Relaxed structures from a DFT study of B on O's site in Ga2O3 (R-3c)

They can include metastable forms and reference structures, such as a clean host or a free molecule. Learned potentials proposed many of the starting structures, and made any amorphous part.

A periodic cell (BGa32O47, charge +5), relaxed in DD-RSH-CAM:
80
Lattice="-4.9855 -8.6352 0 -9.971 0 0 -4.9855 -2.8784 -8.9624" pbc="T T T"
Ga -14.936 -8.604 -8.692
Ga -7.516 -4.296 -8.726
Ga -9.894 -8.687 -8.616
Ga -12.553 -4.306 -8.63
O -11.681 -8.708 -7.97
O -6.814 -2.714 -7.986
O -14.003 -10.071 -7.908
O -16.684 -8.667 -7.898
O -9.227 -7.053 -7.855
O -14.168 -7.017 -7.9
O -11.514 -5.687 -7.869
O -6.504 -5.673 -7.882
O -9.219 -4.43 -7.878
O -14.233 -4.429 -7.839
O -11.726 -2.745 -7.848
O -8.968 -10.136 -7.73
Ga -5.143 -2.876 -7.275
Ga -12.43 -7.187 -7.066
Ga -7.458 -7.08 -7.043
Ga -9.992 -2.875 -7.039
Ga -17.316 -9.844 -6.571
Ga -12.628 -10.015 -6.546
Ga -14.874 -5.754 -6.48
Ga -9.965 -5.728 -6.334
O -15.719 -10.172 -5.658
O -10.919 -10.103 -5.747
O -13.241 -8.448 -5.671
O -8.482 -2.883 -5.662
O -8.228 -8.476 -5.633
O -10.954 -7.182 -5.641
O -15.915 -7.111 -5.637
O -13.201 -5.817 -5.607
O -8.209 -5.847 -5.622
O -10.752 -4.181 -5.59
O -5.579 -3.769 -5.611
Ga -9.966 -8.628 -4.861
Ga -14.952 -8.598 -4.821
Ga -7.479 -4.297 -4.793
B -5.61 -2.49 -4.805
Ga -12.357 -4.477 -4.59
Ga -12.425 -7.266 -4.231
Ga -7.449 -7.176 -4.224
Ga -9.936 -2.863 -4.24
O -4.421 -1.931 -4.13
O -6.573 -2.826 -3.71
O -11.405 -8.655 -3.4
O -6.455 -8.62 -3.422
O -14.139 -7.376 -3.382
O -9.18 -7.407 -3.401
O -6.689 -5.573 -3.411
O -8.917 -4.292 -3.377
O -11.687 -3.009 -3.444
O -9.183 -1.308 -3.404
O -11.642 -5.715 -3.329
O -3.891 -4.47 -3.275
Ga -4.973 -5.872 -2.58
Ga -9.906 -5.768 -2.586
Ga -4.846 -2.976 -2.636
Ga -7.464 -1.416 -2.595
Ga -2.227 -1.451 -2.526
Ga -14.862 -8.637 -1.999
Ga -9.961 -8.52 -1.941
Ga -12.426 -4.453 -1.859
Ga -7.532 -4.381 -1.914
O -5.699 -1.578 -1.462
O -5.708 -4.229 -1.359
O -8.2 -8.836 -1.279
O -3.325 -2.796 -1.308
O -5.689 -7.063 -1.159
O -8.461 -5.805 -1.175
O -10.687 -4.447 -1.155
O -8.161 -2.731 -1.188
O -13.13 -8.813 -1.121
O -10.71 -7.052 -1.116
O -10.885 -1.434 -1.145
O -13.456 -5.821 -1.036
Ga -7.446 -7.208 -0.394
Ga -12.414 -7.231 -0.335
Ga -9.94 -2.894 -0.347
Ga -5.026 -2.861 -0.079

A periodic cell (BGa32O47, charge +4, net moment 1 μB), relaxed in DD-RSH-CAM:
80
Lattice="-4.9855 -8.6352 0 -9.971 0 0 -4.9855 -2.8784 -8.9624" pbc="T T T"
Ga -15.034 -8.703 -8.681
Ga -9.93 -8.658 -8.69
Ga -12.511 -4.268 -8.68
Ga -7.53 -4.368 -8.506
O -11.686 -8.809 -7.852
O -14.252 -7.103 -7.851
O -11.515 -5.731 -7.864
B -17.479 -10.101 -7.798
O -14.04 -10.092 -7.824
O -8.9 -10.109 -7.784
O -16.795 -8.905 -7.822
O -9.216 -7.108 -7.823
O -6.517 -5.812 -7.766
O -14.194 -4.404 -7.775
O -9.284 -4.436 -7.778
O -6.766 -2.757 -7.812
O -11.811 -2.665 -7.774
Ga -12.476 -7.216 -7.168
Ga -5.068 -2.885 -7.057
Ga -7.512 -7.28 -6.938
Ga -10.033 -2.849 -6.945
Ga -12.481 -10.111 -6.426
Ga -14.978 -5.787 -6.405
Ga -9.975 -5.754 -6.428
O -10.669 -10.24 -5.58
O -13.233 -8.545 -5.634
O -10.957 -7.221 -5.639
O -13.222 -5.908 -5.617
O -8.247 -5.926 -5.571
O -5.688 -4.161 -5.573
O -8.469 -2.901 -5.571
O -15.709 -10.236 -5.487
O -8.228 -8.532 -5.497
O -15.921 -7.239 -5.538
O -10.774 -4.223 -5.539
Ga -17.494 -10.178 -4.961
Ga -14.916 -8.662 -4.755
Ga -9.991 -8.603 -4.78
Ga -7.5 -4.356 -4.771
Ga -12.414 -4.5 -4.644
Ga -12.468 -7.267 -4.43
Ga -7.486 -7.184 -4.137
Ga -9.917 -2.905 -4.142
Ga -5.111 -2.93 -4.104
O -4.076 -1.418 -3.499
O -6.548 -8.719 -3.365
O -6.73 -5.628 -3.354
O -3.981 -4.302 -3.396
O -11.743 -2.945 -3.392
O -11.548 -8.598 -3.289
O -9.232 -7.389 -3.333
O -11.751 -5.77 -3.271
O -9.001 -4.346 -3.333
O -6.778 -3.028 -3.326
O -9.24 -1.304 -3.332
O -14.062 -7.303 -3.25
Ga -9.93 -5.777 -2.524
Ga -5.032 -5.734 -2.532
Ga -7.521 -1.491 -2.51
Ga -2.5 -1.445 -2.274
Ga -15.023 -8.71 -1.907
Ga -9.945 -8.629 -1.889
Ga -12.506 -4.254 -1.855
Ga -7.51 -4.33 -1.898
Ga -12.511 -7.201 -1.77
O -13.254 -8.788 -1.165
O -10.756 -7.078 -1.177
O -13.478 -5.733 -1.179
O -8.256 -8.782 -1.068
O -5.739 -7.107 -1.111
O -8.489 -5.782 -1.105
O -10.779 -4.473 -1.11
O -5.754 -4.46 -1.123
O -8.266 -2.752 -1.087
O -5.97 -1.424 -1.135
O -3.293 -2.744 -1.043
O -10.975 -1.476 -1.028
Ga -7.487 -7.192 -0.275
Ga -9.989 -2.938 -0.253
Ga -5.056 -2.885 -0.258

A periodic cell (BGa32O47, charge +3), relaxed in DD-RSH-CAM:
80
Lattice="-4.9855 -8.6352 0 -9.971 0 0 -4.9855 -2.8784 -8.9624" pbc="T T T"
Ga -15.016 -8.705 -8.694
Ga -9.926 -8.656 -8.697
Ga -12.505 -4.273 -8.695
Ga -7.518 -4.363 -8.551
B -17.463 -10.097 -7.858
O -11.512 -5.732 -7.853
O -14.03 -10.089 -7.811
O -8.885 -10.109 -7.796
O -16.786 -8.902 -7.838
O -11.682 -8.804 -7.839
O -14.244 -7.103 -7.845
O -9.216 -7.115 -7.81
O -6.517 -5.815 -7.767
O -14.189 -4.405 -7.783
O -9.27 -4.439 -7.777
O -6.752 -2.755 -7.801
O -11.792 -2.657 -7.8
Ga -12.473 -7.215 -7.155
Ga -5.056 -2.896 -7.026
Ga -7.514 -7.285 -6.928
Ga -10.007 -2.856 -6.928
Ga -12.478 -10.097 -6.411
Ga -14.988 -5.792 -6.41
Ga -9.978 -5.755 -6.415
O -10.678 -10.231 -5.568
O -13.247 -8.527 -5.621
O -10.959 -7.221 -5.63
O -13.233 -5.873 -5.621
O -8.246 -5.94 -5.565
O -5.7 -4.169 -5.568
O -8.466 -2.897 -5.562
O -15.734 -10.256 -5.48
O -8.22 -8.584 -5.48
O -15.93 -7.25 -5.547
O -10.763 -4.223 -5.535
Ga -12.632 -1.748 -5.294
Ga -7.499 -4.358 -4.766
Ga -12.523 -4.321 -4.763
Ga -14.949 -8.691 -4.743
Ga -9.986 -8.602 -4.744
Ga -12.48 -7.205 -4.429
Ga -7.472 -7.211 -4.127
Ga -9.95 -2.918 -4.117
Ga -5.095 -2.901 -4.085
O -6.726 -5.632 -3.35
O -4.005 -4.292 -3.375
O -4.198 -1.354 -3.359
O -6.496 -8.668 -3.305
O -11.574 -8.577 -3.286
O -9.219 -7.374 -3.34
O -8.995 -4.353 -3.329
O -11.702 -3.004 -3.274
O -6.779 -3.025 -3.323
O -9.243 -1.313 -3.334
O -14.064 -7.286 -3.245
O -11.758 -5.778 -3.246
Ga -9.938 -5.786 -2.531
Ga -5.021 -5.723 -2.529
Ga -7.527 -1.481 -2.519
Ga -2.49 -1.448 -2.356
Ga -15.028 -8.692 -1.896
Ga -9.923 -8.676 -1.901
Ga -12.475 -4.253 -1.894
Ga -7.507 -4.333 -1.9
Ga -12.485 -7.19 -1.806
O -13.253 -8.776 -1.173
O -10.729 -7.108 -1.175
O -13.462 -5.728 -1.174
O -8.23 -8.786 -1.061
O -5.728 -7.087 -1.084
O -8.475 -5.789 -1.1
O -10.756 -4.497 -1.086
O -5.754 -4.454 -1.113
O -8.269 -2.755 -1.089
O -5.99 -1.429 -1.107
O -3.285 -2.746 -1.042
O -10.973 -1.474 -1.024
Ga -7.476 -7.2 -0.265
Ga -9.993 -2.938 -0.256
Ga -5.038 -2.882 -0.255

A periodic cell (BGa32O47, charge +2, net moment 1 μB), relaxed in DD-RSH-CAM:
80
Lattice="-4.9855 -8.6352 0 -9.971 0 0 -4.9855 -2.8784 -8.9624" pbc="T T T"
Ga -14.978 -8.676 -8.676
Ga -9.992 -8.627 -8.703
Ga -12.501 -4.346 -8.695
Ga -7.518 -4.37 -8.588
O -8.922 -10.156 -7.965
O -16.826 -8.923 -7.88
O -11.759 -2.675 -7.935
O -14.033 -10.088 -7.812
O -11.703 -8.798 -7.83
O -14.236 -7.097 -7.83
O -9.219 -7.122 -7.812
O -11.505 -5.756 -7.846
O -6.518 -5.811 -7.793
O -14.185 -4.414 -7.784
O -9.262 -4.45 -7.81
O -6.768 -2.76 -7.833
B -17.503 -10.156 -7.509
Ga -5.066 -2.889 -7.069
Ga -12.475 -7.213 -7.036
Ga -7.511 -7.284 -6.936
Ga -10.007 -2.87 -6.947
Ga -12.474 -10.092 -6.416
Ga -14.984 -5.79 -6.413
Ga -9.976 -5.756 -6.419
O -10.645 -10.245 -5.628
O -13.21 -8.524 -5.601
O -15.951 -7.25 -5.596
O -10.969 -7.193 -5.608
O -13.241 -5.9 -5.606
O -8.247 -5.911 -5.585
O -10.745 -4.189 -5.595
O -5.701 -4.176 -5.588
O -8.439 -2.897 -5.581
O -15.67 -10.242 -5.46
O -8.249 -8.514 -5.452
Ga -17.593 -10.364 -5.395
Ga -10.018 -8.605 -4.757
Ga -12.486 -4.35 -4.757
Ga -7.488 -4.35 -4.774
Ga -14.926 -8.637 -4.747
Ga -12.473 -7.196 -4.238
Ga -7.501 -7.213 -4.135
Ga -9.938 -2.887 -4.126
Ga -5.061 -2.914 -4.115
O -11.489 -8.65 -3.374
O -14.194 -7.33 -3.355
O -11.728 -5.634 -3.356
O -6.738 -5.637 -3.362
O -4.022 -4.311 -3.361
O -4.193 -1.363 -3.372
O -6.521 -8.671 -3.32
O -9.234 -7.339 -3.325
O -8.994 -4.334 -3.335
O -11.675 -2.985 -3.263
O -6.757 -3.026 -3.34
O -9.212 -1.314 -3.325
Ga -5.016 -5.763 -2.564
Ga -9.974 -5.763 -2.549
Ga -7.491 -1.462 -2.545
Ga -2.495 -1.448 -2.384
Ga -15.02 -8.678 -1.958
Ga -9.947 -8.671 -1.963
Ga -12.468 -4.275 -1.956
Ga -7.507 -4.336 -1.912
O -13.257 -8.813 -1.185
O -10.714 -7.089 -1.179
O -13.483 -5.722 -1.19
O -8.255 -8.787 -1.085
O -5.745 -7.086 -1.11
O -8.476 -5.782 -1.097
O -10.764 -4.502 -1.076
O -5.76 -4.457 -1.111
O -8.269 -2.77 -1.086
O -3.277 -2.764 -1.064
O -5.988 -1.439 -1.126
O -10.966 -1.459 -1.04
Ga -12.493 -7.203 -0.863
Ga -7.491 -7.213 -0.285
Ga -10.003 -2.93 -0.266
Ga -5.025 -2.883 -0.271

A periodic cell (BGa32O47, charge +1), relaxed in DD-RSH-CAM:
80
Lattice="-4.9855 -8.6352 0 -9.971 0 0 -4.9855 -2.8784 -8.9624" pbc="T T T"
Ga -14.999 -8.677 -8.673
Ga -9.987 -8.63 -8.706
Ga -12.491 -4.34 -8.708
Ga -7.518 -4.371 -8.594
O -8.942 -10.17 -8.065
O -11.746 -2.663 -8.018
O -16.839 -8.907 -7.911
O -14.037 -10.085 -7.817
O -11.704 -8.798 -7.831
O -14.235 -7.097 -7.83
O -9.223 -7.12 -7.808
O -11.508 -5.756 -7.844
O -6.517 -5.812 -7.791
O -14.178 -4.413 -7.791
O -9.265 -4.442 -7.812
O -6.769 -2.757 -7.835
B -17.529 -10.167 -7.439
Ga -5.054 -2.876 -7.101
Ga -12.476 -7.212 -7.027
Ga -10.03 -2.858 -6.952
Ga -7.513 -7.306 -6.93
Ga -12.47 -10.096 -6.417
Ga -14.984 -5.795 -6.411
Ga -9.974 -5.746 -6.413
O -10.62 -10.242 -5.649
O -13.205 -8.529 -5.603
O -15.948 -7.255 -5.593
O -10.971 -7.185 -5.605
O -13.246 -5.908 -5.596
O -8.244 -5.896 -5.585
O -10.744 -4.184 -5.599
O -5.701 -4.181 -5.599
O -8.425 -2.896 -5.583
Ga -17.608 -10.383 -5.489
O -15.648 -10.264 -5.439
O -8.258 -8.472 -5.412
Ga -12.54 -4.291 -4.778
Ga -7.476 -4.34 -4.776
Ga -14.926 -8.652 -4.744
Ga -10.015 -8.598 -4.747
Ga -12.477 -7.179 -4.224
Ga -7.504 -7.21 -4.126
Ga -9.949 -2.898 -4.123
Ga -5.006 -2.924 -4.129
O -11.487 -8.648 -3.388
O -14.198 -7.338 -3.358
O -11.73 -5.622 -3.361
O -6.737 -5.634 -3.36
O -6.731 -3.025 -3.355
O -6.511 -8.665 -3.307
O -9.237 -7.327 -3.31
O -8.989 -4.336 -3.332
O -4.04 -4.336 -3.306
O -9.207 -1.323 -3.326
O -4.214 -1.343 -3.333
O -11.645 -2.996 -3.2
Ga -7.481 -1.463 -2.563
Ga -9.987 -5.76 -2.545
Ga -5.019 -5.782 -2.548
Ga -2.492 -1.454 -2.406
Ga -15.009 -8.677 -1.954
Ga -9.951 -8.672 -1.954
Ga -12.471 -4.291 -1.95
Ga -7.506 -4.338 -1.916
O -13.245 -8.824 -1.21
O -10.72 -7.086 -1.188
O -13.479 -5.737 -1.187
O -8.252 -8.788 -1.082
O -5.763 -7.084 -1.125
O -8.476 -5.779 -1.098
O -10.757 -4.505 -1.07
O -5.769 -4.459 -1.097
O -8.267 -2.775 -1.092
O -3.276 -2.765 -1.053
O -5.988 -1.454 -1.131
O -10.96 -1.449 -1.026
Ga -12.493 -7.218 -0.757
Ga -7.501 -7.209 -0.287
Ga -10.002 -2.929 -0.269
Ga -5.021 -2.888 -0.267

A periodic cell (BGa32O47, net moment 1 μB), relaxed in DD-RSH-CAM:
80
Lattice="-4.9855 -8.6352 0 -9.971 0 0 -4.9855 -2.8784 -8.9624" pbc="T T T"
Ga -10.061 -8.557 -8.727
Ga -12.509 -4.449 -8.705
Ga -7.489 -4.304 -8.685
Ga -14.998 -8.681 -8.636
O -9.132 -10 -8.083
O -11.752 -8.773 -7.851
O -6.528 -5.745 -7.853
O -14.261 -4.535 -7.902
O -9.213 -4.441 -7.857
O -6.717 -2.739 -7.858
O -14.017 -10.127 -7.836
O -16.741 -8.785 -7.768
O -14.239 -7.118 -7.842
O -9.219 -7.041 -7.846
O -11.491 -5.819 -7.83
O -11.854 -3.064 -7.591
Ga -4.936 -2.802 -7.12
Ga -12.499 -7.231 -6.999
Ga -7.487 -7.121 -7.015
Ga -9.939 -2.928 -6.921
Ga -12.428 -10.095 -6.434
Ga -9.95 -5.791 -6.418
Ga -14.947 -5.744 -6.432
B -12.783 -3.01 -6.38
Ga -17.339 -9.763 -6.141
O -10.652 -10.219 -5.605
O -15.551 -10.149 -5.552
O -13.158 -8.554 -5.578
O -15.918 -7.187 -5.596
O -10.928 -7.214 -5.581
O -13.235 -6.023 -5.6
O -8.199 -5.846 -5.603
O -5.698 -4.165 -5.583
O -8.386 -2.864 -5.584
O -8.277 -8.311 -5.525
O -10.529 -4.231 -5.53
Ga -12.44 -4.372 -4.888
Ga -7.465 -4.306 -4.783
Ga -14.878 -8.582 -4.738
Ga -9.988 -8.634 -4.724
Ga -12.437 -7.197 -4.189
Ga -7.485 -7.15 -4.146
Ga -9.953 -2.862 -4.138
Ga -5.075 -2.894 -4.144
O -6.513 -8.627 -3.381
O -14.176 -7.328 -3.352
O -11.708 -5.607 -3.394
O -6.719 -5.593 -3.364
O -4.026 -4.288 -3.404
O -4.207 -1.344 -3.435
O -11.471 -8.633 -3.327
O -9.24 -7.303 -3.287
O -8.976 -4.304 -3.318
O -11.68 -2.976 -3.328
O -6.752 -2.985 -3.333
O -9.205 -1.294 -3.306
Ga -4.976 -5.747 -2.558
Ga -9.992 -5.719 -2.518
Ga -7.49 -1.421 -2.506
Ga -2.499 -1.426 -2.535
Ga -12.478 -4.275 -2.016
Ga -14.975 -8.63 -1.927
Ga -10.012 -8.592 -1.893
Ga -7.508 -4.334 -1.942
O -5.817 -7.05 -1.21
O -13.467 -5.693 -1.2
O -13.23 -8.774 -1.093
O -8.268 -8.765 -1.131
O -8.5 -5.773 -1.108
O -10.768 -4.471 -1.117
O -5.767 -4.422 -1.12
O -8.26 -2.779 -1.117
O -3.271 -2.736 -1.138
O -10.979 -1.429 -1.117
O -5.976 -1.438 -1.109
O -10.825 -7.095 -1.014
Ga -7.506 -7.202 -0.302
Ga -12.608 -7.133 -0.28
Ga -10.019 -2.911 -0.298
Ga -4.978 -2.858 -0.278

A periodic cell (BGa32O47, charge -1), relaxed in DD-RSH-CAM:
80
Lattice="-4.9855 -8.6352 0 -9.971 0 0 -4.9855 -2.8784 -8.9624" pbc="T T T"
Ga -14.981 -8.643 -8.677
Ga -10.014 -8.596 -8.693
Ga -12.494 -4.317 -8.657
Ga -7.476 -4.318 -8.677
O -9.064 -10.021 -7.979
O -13.999 -10.086 -7.861
O -11.755 -8.74 -7.878
O -14.23 -7.064 -7.852
O -9.224 -7.047 -7.853
O -6.51 -5.764 -7.854
O -9.206 -4.45 -7.869
O -11.65 -2.769 -7.945
O -6.75 -2.736 -7.862
O -16.701 -8.766 -7.81
O -11.499 -5.748 -7.836
O -14.192 -4.397 -7.747
Ga -12.492 -7.194 -7.015
Ga -7.492 -7.178 -6.999
Ga -9.979 -2.916 -7.013
Ga -5.036 -2.72 -6.979
Ga -12.551 -10.062 -6.443
Ga -17.365 -10.011 -6.429
Ga -9.974 -5.796 -6.444
Ga -14.975 -5.729 -6.407
O -15.608 -10.182 -5.605
O -10.879 -10.131 -5.631
O -13.253 -8.509 -5.604
O -8.252 -8.442 -5.605
O -15.946 -7.197 -5.594
O -10.961 -7.218 -5.609
O -13.235 -5.973 -5.6
O -8.267 -5.909 -5.601
O -5.896 -4.288 -5.575
O -10.628 -4.235 -5.6
B -13.369 -2.888 -5.605
O -8.472 -2.891 -5.602
Ga -9.989 -8.687 -4.798
Ga -14.958 -8.618 -4.759
Ga -12.383 -4.399 -4.77
Ga -7.566 -4.354 -4.762
Ga -12.477 -7.234 -4.205
Ga -7.507 -7.22 -4.189
Ga -5.039 -3.061 -4.225
Ga -9.978 -2.863 -4.192
O -4.22 -1.383 -3.463
O -6.514 -8.666 -3.37
O -11.494 -8.649 -3.352
O -14.206 -7.363 -3.351
O -11.717 -5.644 -3.391
O -9.242 -7.347 -3.35
O -6.772 -5.67 -3.326
O -9.014 -4.328 -3.345
O -11.645 -3.009 -3.257
O -6.749 -3.039 -3.343
O -9.207 -1.325 -3.335
O -4.076 -4.392 -3.229
Ga -9.995 -5.77 -2.526
Ga -5.029 -5.816 -2.512
Ga -7.476 -1.459 -2.528
Ga -2.523 -1.462 -2.548
Ga -9.998 -8.629 -1.96
Ga -14.968 -8.67 -1.942
Ga -12.51 -4.325 -1.948
Ga -7.499 -4.332 -1.94
O -8.258 -8.774 -1.154
O -5.785 -7.09 -1.165
O -5.964 -1.46 -1.163
O -13.234 -8.795 -1.123
O -10.763 -7.066 -1.135
O -13.444 -5.768 -1.121
O -8.491 -5.769 -1.121
O -10.759 -4.475 -1.106
O -5.782 -4.449 -1.081
O -8.259 -2.766 -1.09
O -3.265 -2.746 -1.12
O -10.952 -1.442 -1.08
Ga -12.512 -7.213 -0.292
Ga -7.499 -7.205 -0.303
Ga -9.998 -2.906 -0.281
Ga -4.997 -2.867 -0.3

A periodic cell (BGa32O47, charge -2, net moment 1 μB), relaxed in DD-RSH-CAM:
80
Lattice="-4.9855 -8.6352 0 -9.971 0 0 -4.9855 -2.8784 -8.9624" pbc="T T T"
Ga -14.966 -8.648 -8.679
Ga -9.986 -8.583 -8.699
Ga -12.469 -4.315 -8.664
Ga -7.445 -4.303 -8.675
O -9.047 -10.007 -8.01
O -11.618 -2.77 -7.962
O -13.968 -10.081 -7.856
O -11.728 -8.731 -7.887
O -14.21 -7.093 -7.86
O -9.203 -7.037 -7.851
O -6.509 -5.777 -7.869
O -14.211 -4.496 -7.886
O -9.181 -4.44 -7.869
O -6.697 -2.731 -7.85
O -16.68 -8.774 -7.79
O -11.478 -5.746 -7.836
Ga -12.476 -7.196 -7.021
Ga -7.471 -7.18 -7.001
Ga -9.96 -2.901 -7.019
Ga -4.951 -2.754 -6.99
Ga -12.502 -10.063 -6.439
Ga -17.369 -10.019 -6.357
Ga -9.946 -5.785 -6.444
Ga -14.959 -5.727 -6.435
O -15.578 -10.176 -5.602
O -10.851 -10.085 -5.62
O -13.227 -8.509 -5.609
O -8.24 -8.405 -5.591
O -15.924 -7.193 -5.6
O -10.939 -7.198 -5.611
O -13.223 -5.988 -5.622
O -8.24 -5.885 -5.604
O -5.869 -4.309 -5.593
O -10.596 -4.219 -5.61
B -13.407 -2.877 -5.605
O -8.44 -2.878 -5.606
Ga -12.386 -4.372 -4.854
Ga -9.973 -8.664 -4.778
Ga -14.931 -8.605 -4.767
Ga -7.517 -4.329 -4.773
Ga -12.456 -7.209 -4.21
Ga -7.491 -7.194 -4.191
Ga -4.951 -3.001 -4.222
Ga -9.961 -2.853 -4.192
O -6.493 -8.643 -3.377
O -14.186 -7.348 -3.36
O -9.222 -7.292 -3.351
O -11.697 -5.612 -3.42
O -8.983 -4.308 -3.357
O -6.695 -3.019 -3.362
O -11.494 -8.612 -3.344
O -6.745 -5.654 -3.324
O -9.183 -1.31 -3.342
O -4.242 -1.255 -3.326
O -4.061 -4.383 -3.203
O -11.616 -2.981 -3.247
Ga -5.001 -5.806 -2.512
Ga -9.98 -5.742 -2.532
Ga -7.446 -1.45 -2.536
Ga -2.499 -1.439 -2.548
Ga -9.962 -8.623 -1.954
Ga -12.489 -4.307 -1.981
Ga -7.468 -4.325 -1.956
Ga -14.942 -8.659 -1.948
O -5.762 -7.077 -1.178
O -13.214 -8.784 -1.13
O -8.223 -8.744 -1.117
O -10.738 -7.053 -1.132
O -13.405 -5.756 -1.124
O -8.462 -5.756 -1.124
O -10.735 -4.463 -1.117
O -5.759 -4.438 -1.074
O -8.224 -2.771 -1.134
O -3.245 -2.731 -1.12
O -10.942 -1.426 -1.102
O -5.955 -1.45 -1.146
Ga -12.49 -7.205 -0.269
Ga -7.468 -7.187 -0.294
Ga -9.962 -2.889 -0.296
Ga -4.971 -2.853 -0.302

A periodic cell (BGa32O47, charge -3), relaxed in DD-RSH-CAM:
80
Lattice="-4.9855 -8.6352 0 -9.971 0 0 -4.9855 -2.8784 -8.9624" pbc="T T T"
Ga -14.978 -8.668 -8.671
Ga -9.986 -8.576 -8.699
Ga -12.475 -4.323 -8.653
Ga -7.442 -4.302 -8.673
O -9.061 -9.994 -8.023
O -14.227 -4.586 -7.962
O -11.612 -2.787 -7.971
O -11.731 -8.734 -7.897
O -14.218 -7.134 -7.864
O -6.528 -5.8 -7.888
O -9.182 -4.443 -7.869
O -13.968 -10.09 -7.844
O -16.684 -8.789 -7.762
O -9.207 -7.035 -7.845
O -11.485 -5.758 -7.829
O -6.68 -2.739 -7.843
Ga -12.488 -7.217 -7.024
Ga -7.472 -7.189 -6.998
Ga -9.973 -2.901 -7.018
Ga -4.901 -2.809 -7.004
Ga -14.97 -5.734 -6.456
Ga -12.489 -10.078 -6.431
Ga -9.942 -5.793 -6.44
Ga -17.408 -10.017 -6.234
O -15.575 -10.181 -5.588
O -10.868 -10.041 -5.608
O -13.231 -8.526 -5.605
O -8.257 -8.365 -5.571
O -15.928 -7.202 -5.6
O -10.943 -7.194 -5.606
O -13.239 -6.035 -5.637
O -8.243 -5.873 -5.601
O -5.886 -4.353 -5.611
O -10.59 -4.22 -5.619
B -13.471 -2.879 -5.594
O -8.442 -2.88 -5.603
Ga -12.42 -4.384 -4.983
Ga -9.985 -8.663 -4.753
Ga -14.93 -8.604 -4.766
Ga -7.5 -4.316 -4.777
Ga -12.458 -7.207 -4.207
Ga -7.504 -7.178 -4.184
Ga -9.973 -2.858 -4.187
Ga -4.892 -2.947 -4.183
O -6.5 -8.635 -3.377
O -14.19 -7.355 -3.36
O -11.701 -5.601 -3.445
O -8.982 -4.303 -3.363
O -6.676 -3.015 -3.364
O -11.513 -8.595 -3.32
O -9.231 -7.255 -3.343
O -6.748 -5.655 -3.311
O -9.184 -1.312 -3.336
O -4.078 -4.401 -3.177
O -11.606 -2.967 -3.228
O -4.258 -1.168 -3.24
Ga -2.503 -1.434 -2.552
Ga -5.003 -5.819 -2.505
Ga -9.993 -5.725 -2.537
Ga -7.443 -1.455 -2.532
Ga -12.502 -4.311 -2.024
Ga -7.463 -4.334 -1.963
Ga -14.94 -8.665 -1.945
Ga -9.966 -8.605 -1.912
O -5.764 -7.081 -1.184
O -8.221 -2.789 -1.166
O -13.222 -8.79 -1.118
O -8.22 -8.729 -1.08
O -10.747 -7.047 -1.113
O -13.394 -5.758 -1.121
O -8.462 -5.759 -1.122
O -10.742 -4.474 -1.131
O -5.763 -4.438 -1.059
O -3.253 -2.73 -1.126
O -5.968 -1.454 -1.13
O -10.953 -1.424 -1.11
Ga -7.463 -7.182 -0.281
Ga -9.965 -2.91 -0.329
Ga -4.969 -2.851 -0.298
Ga -12.503 -7.205 -0.221

A periodic cell (BGa32O47, charge -1, net moment 2 μB), relaxed in DD-RSH-CAM:
80
Lattice="-4.9855 -8.6352 0 -9.971 0 0 -4.9855 -2.8784 -8.9624" pbc="T T T"
Ga -14.981 -8.65 -8.671
Ga -10.009 -8.593 -8.695
Ga -12.481 -4.325 -8.664
Ga -7.495 -4.317 -8.674
O -9.052 -10.019 -7.989
O -13.993 -10.086 -7.854
O -11.738 -8.763 -7.86
O -14.227 -7.087 -7.851
O -6.518 -5.758 -7.851
O -14.228 -4.478 -7.875
O -9.225 -4.443 -7.851
O -11.675 -2.758 -7.936
O -6.734 -2.746 -7.855
O -16.713 -8.752 -7.822
O -9.232 -7.044 -7.846
O -11.507 -5.76 -7.828
Ga -4.984 -2.81 -7.08
Ga -12.491 -7.216 -7.014
Ga -7.496 -7.162 -7.008
Ga -9.999 -2.891 -7.011
Ga -12.489 -10.094 -6.432
Ga -17.442 -9.975 -6.443
Ga -9.977 -5.777 -6.427
Ga -14.968 -5.747 -6.428
O -15.658 -10.197 -5.616
O -10.777 -10.183 -5.615
O -13.234 -8.547 -5.602
O -8.265 -8.408 -5.606
O -15.945 -7.198 -5.6
O -10.96 -7.218 -5.603
O -13.248 -6.013 -5.6
O -8.246 -5.873 -5.603
O -10.672 -4.223 -5.588
O -5.792 -4.236 -5.588
B -13.378 -2.892 -5.602
O -8.461 -2.89 -5.601
Ga -9.983 -8.668 -4.778
Ga -14.963 -8.64 -4.779
Ga -12.455 -4.443 -4.766
Ga -7.504 -4.322 -4.772
Ga -12.482 -7.252 -4.196
Ga -7.505 -7.198 -4.191
Ga -9.999 -2.888 -4.193
Ga -4.986 -2.967 -4.124
O -11.504 -8.655 -3.355
O -6.522 -8.653 -3.378
O -14.216 -7.366 -3.358
O -9.24 -7.322 -3.354
O -11.73 -5.658 -3.381
O -9.007 -4.327 -3.352
O -9.227 -1.332 -3.353
O -6.754 -5.647 -3.344
O -11.671 -3.016 -3.265
O -6.734 -3.028 -3.349
O -4.259 -1.298 -3.33
O -4.067 -4.393 -3.217
Ga -9.995 -5.763 -2.533
Ga -5.023 -5.819 -2.51
Ga -7.496 -1.461 -2.53
Ga -2.51 -1.453 -2.54
Ga -14.977 -8.665 -1.959
Ga -9.99 -8.642 -1.944
Ga -12.503 -4.321 -1.939
Ga -7.503 -4.336 -1.946
O -5.788 -7.088 -1.163
O -13.244 -8.795 -1.137
O -8.252 -8.767 -1.12
O -10.756 -7.07 -1.131
O -13.447 -5.768 -1.121
O -8.486 -5.769 -1.121
O -10.753 -4.471 -1.112
O -5.786 -4.451 -1.08
O -8.253 -2.773 -1.123
O -3.274 -2.745 -1.105
O -5.985 -1.46 -1.134
O -10.971 -1.439 -1.107
Ga -12.504 -7.215 -0.306
Ga -7.503 -7.201 -0.296
Ga -9.99 -2.894 -0.299
Ga -5.005 -2.87 -0.284
